Relaxed structures: NbSe2

A uniaxial stress strained NbSe2 along [1-100]. Positive strain is tensile. The atoms and the rest of the lattice relaxed, so that the only stress is the imposed one.

NbSe2 (P-3m1), -2.4% uniaxial strain along [1-100], relaxed in r2SCAN+D3(BJ):
{"group": "C2/m", "cell": {"a": 5.887, "b": 3.501, "c": 6.274, "beta": 90.78}, "sites": [["Nb", "2a", 0, 0, 0], ["Se", "4i", 0.1671, 0.5, 0.2646]]}

NbSe2 (P-3m1), -2.4% uniaxial strain along [1-100], relaxed in rVV10:
{"group": "C2/m", "cell": {"a": 5.957, "b": 3.543, "c": 6.354, "beta": 90.77}, "sites": [["Nb", "2a", 0, 0, 0], ["Se", "4i", 0.1671, 0.5, 0.2671]]}

NbSe2 (P-3m1), -1.2% uniaxial strain along [1-100], relaxed in r2SCAN+D3(BJ):
{"group": "C2/m", "cell": {"a": 5.959, "b": 3.491, "c": 6.257, "beta": 90.36}, "sites": [["Nb", "2a", 0, 0, 0], ["Se", "4i", 0.1667, 0.5, 0.2643]]}

NbSe2 (P-3m1), -1.2% uniaxial strain along [1-100], relaxed in rVV10:
{"group": "C2/m", "cell": {"a": 6.03, "b": 3.533, "c": 6.334, "beta": 90.38}, "sites": [["Nb", "2a", 0, 0, 0], ["Se", "4i", 0.1669, 0.5, 0.2669]]}

NbSe2 (P-3m1), +1.2% uniaxial strain along [1-100], relaxed in r2SCAN+D3(BJ):
{"group": "C2/m", "cell": {"a": 6.104, "b": 3.473, "c": 6.225, "beta": 90.31}, "sites": [["Nb", "2a", 0, 0, 0], ["Se", "4i", 0.1668, 0.5, 0.7367]]}

NbSe2 (P-3m1), +1.2% uniaxial strain along [1-100], relaxed in rVV10:
{"group": "C2/m", "cell": {"a": 6.177, "b": 3.516, "c": 6.291, "beta": 90.33}, "sites": [["Nb", "2a", 0, 0, 0], ["Se", "4i", 0.1667, 0.5, 0.7336]]}

NbSe2 (P-3m1), +2.4% uniaxial strain along [1-100], relaxed in r2SCAN+D3(BJ):
{"group": "C2/m", "cell": {"a": 6.176, "b": 3.464, "c": 6.21, "beta": 90.6}, "sites": [["Nb", "2a", 0, 0, 0], ["Se", "4i", 0.167, 0.5, 0.7372]]}

NbSe2 (P-3m1), +2.4% uniaxial strain along [1-100], relaxed in rVV10:
{"group": "C2/m", "cell": {"a": 6.25, "b": 3.508, "c": 6.272, "beta": 90.59}, "sites": [["Nb", "2a", 0, 0, 0], ["Se", "4i", 0.167, 0.5, 0.7341]]}

NbSe2 (P-3m1), +2.4% uniaxial strain along [1-100], other dimensions held, relaxed in r2SCAN+D3(BJ):
{"group": "C2/m", "cell": {"a": 6.176, "b": 3.482, "c": 6.241, "beta": 90.0}, "sites": [["Nb", "2a", 0, 0, 0], ["Se", "4i", 0.169, 0.5, 0.7389]]}

NbSe2 (P-3m1), +2.4% uniaxial strain along [1-100], other dimensions held, relaxed in rVV10:
{"group": "C2/m", "cell": {"a": 6.25, "b": 3.524, "c": 6.313, "beta": 90.0}, "sites": [["Nb", "2a", 0, 0, 0], ["Se", "4i", 0.1691, 0.5, 0.7361]]}
